Relaxed structures: GeSi3O8

In GeSi3O8 at 1.5 GPa, every Ge atom was replaced by Ti or Sn. Each began in the structure of GeSi3O8, and the atoms and the lattice relaxed at 1.5 GPa within its symmetry.

TiSi3O8 (P3), at 1.5 GPa, relaxed in r2SCAN (VASP):
{"group": "P3", "cell": {"a": 5.063, "c": 8.889}, "sites": [["O", "1b", "1/3", "2/3", 0.2344], ["O", "1c", "2/3", "1/3", 0.7541], ["O", "3d", 0.0001, 0.4169, 0.9933], ["O", "3d", 0.3829, 0.3632, 0.5109], ["Si", "1b", "1/3", "2/3", 0.0533], ["Si", "1c", "2/3", "1/3", 0.5745], ["Si", "1c", "2/3", "1/3", 0.9341], ["Ti", "1b", "1/3", "2/3", 0.437]]}

TiSi3O8 (P3), at 1.5 GPa, relaxed in PBEsol (VASP):
{"group": "P3", "cell": {"a": 5.083, "c": 8.904}, "sites": [["O", "1b", "1/3", "2/3", 0.2354], ["O", "1c", "2/3", "1/3", 0.7539], ["O", "3d", 0.0001, 0.4154, 0.9937], ["O", "3d", 0.3835, 0.365, 0.5102], ["Si", "1b", "1/3", "2/3", 0.0538], ["Si", "1c", "2/3", "1/3", 0.5738], ["Si", "1c", "2/3", "1/3", 0.9345], ["Ti", "1b", "1/3", "2/3", 0.4372]]}

SnSi3O8 (P3), at 1.5 GPa, relaxed in r2SCAN (VASP):
{"group": "P3", "cell": {"a": 5.085, "c": 8.989}, "sites": [["O", "1b", "1/3", "2/3", 0.2288], ["O", "1c", "2/3", "1/3", 0.7547], ["O", "3d", 0.0002, 0.4218, 0.9912], ["O", "3d", 0.3654, 0.3277, 0.514], ["Si", "1b", "1/3", "2/3", 0.051], ["Si", "1c", "2/3", "1/3", 0.5769], ["Si", "1c", "2/3", "1/3", 0.9328], ["Sn", "1b", "1/3", "2/3", 0.4404]]}

SnSi3O8 (P3), at 1.5 GPa, relaxed in PBEsol (VASP):
{"group": "P3", "cell": {"a": 5.089, "c": 9.011}, "sites": [["O", "1b", "1/3", "2/3", 0.2295], ["O", "1c", "2/3", "1/3", 0.7545], ["O", "3d", 0.0003, 0.4171, 0.9914], ["O", "3d", 0.3621, 0.3244, 0.5134], ["Si", "1b", "1/3", "2/3", 0.0516], ["Si", "1c", "2/3", "1/3", 0.5762], ["Si", "1c", "2/3", "1/3", 0.933], ["Sn", "1b", "1/3", "2/3", 0.4408]]}
